Mg3ZnSe2Te2 (R3m)

Mg3ZnSe2Te2 was built from Cd3ZnSe2Te2 (R3m; itself made from CdTe by substitution) by replacing Cd by Mg.

Method
The geometry is from r2SCAN (500 eV cutoff) under symmetry constraints. Values from the hybrid HSE06 and PBEsol follow a separate relaxation.

Computing times, on virtual CPUs of a shared AMD EPYC server
Method | k-points | One run
r2SCAN | 7×7×7 | 1.7 min on 1 CPU
PBEsol | 7×7×7 | 59 s on 1 CPU
r2SCAN+SOC | 7×7×7 | 2 min on 2 CPUs
PBEsol0 | 4×4×4 | 82 s on 2 CPUs
HSE06 | 4×4×4 | 72 s on 2 CPUs
One run is the wall time to compute the 8-atom cell from scratch, at fixed geometry with those k-points, plus any analysis of its bands, orbitals and charges, which differs between methods. Semilocal runs correct the energies, forces and stresses of PBEsol0 and HSE06 for a coarse k-mesh, and a single run's time leaves them out.

Spin-orbit coupling is left out of the properties listed below, though the crystal holds Te. The HSE06 k-mesh is coarse, which can put its gap about 0.1 eV off.

Properties
Property | Method and value
Band gap (eV) | r2SCAN gives 1.93, HSE06 gives 2.23, PBEsol gives 1.28
Formation energy (eV/atom) | r2SCAN gives −1.117, HSE06 gives −1.101, PBEsol gives −0.893
Volume per atom (Å³) | r2SCAN gives 28.66, HSE06 gives 28.80, PBEsol gives 28.31
Bulk modulus (GPa) | PBEsol gives 44
Harmonic-mean electron mass (m_e) | r2SCAN gives 0.174, HSE06 gives 0.174, PBEsol gives 0.142
Harmonic-mean hole mass (m_e) | r2SCAN gives 0.40, HSE06 gives 0.40, PBEsol gives 0.35

In r2SCAN the gap is direct; the valence edge is mainly Te p; the conduction edge is mainly Mg s and Zn s. The hybrid PBEsol0 in a DFT program disagrees on the band gap, giving 2.84 eV.

Stability
At 0 K, r2SCAN finds no imaginary vibration at the zone centre.

Structure
The crystal is trigonal (R3m). Its primitive cell in POSCAR format:
Mg3ZnSe2Te2
1.0
-2.163 3.7465 0
2.163 3.7465 0
-2.163 -1.2488 -14.1458
Zn Se Mg Te
1 2 3 2
Direct
0.2504 0.4992 0.2489
0.4349 0.1302 0.6952
0.6891 0.6219 0.9328
0.0041 0.9918 0.9877
0.4957 0.0087 0.513
0.7498 0.5003 0.7505
0.938 0.124 0.186
0.188 0.6239 0.4359

Zn has 4 Te at 2.65 Å.